Relaxed structures: LaAlO3

In LaAlO3, every Al atom was replaced by Sc or Fe. Each began in the structure of LaAlO3, and the atoms and the lattice relaxed within its symmetry.

LaAlO3 (Pm-3m), unstable to distortion according to a learned potential, relaxed in PBE (GPAW):
{"group": "Pm-3m", "cell": {"a": 3.819}, "sites": [["Al", "1a", 0, 0, 0], ["La", "1b", 0.5, 0.5, 0.5], ["O", "3d", 0, 0, 0.5]]}

LaFeO3 (Pm-3m), spin-polarized, unstable to distortion according to a learned potential, relaxed in PBE (GPAW):
{"group": "Pm-3m", "cell": {"a": 3.884}, "sites": [["Fe", "1a", 0, 0, 0], ["La", "1b", 0.5, 0.5, 0.5], ["O", "3d", 0, 0, 0.5]]}

LaFeO3 (Pm-3m), held on the lattice of LaAlO3, spin-polarized, relaxed in PBE (GPAW):
{"group": "Pm-3m", "cell": {"a": 3.819}, "sites": [["Fe", "1a", 0, 0, 0], ["La", "1b", 0.5, 0.5, 0.5], ["O", "3d", 0, 0, 0.5]]}
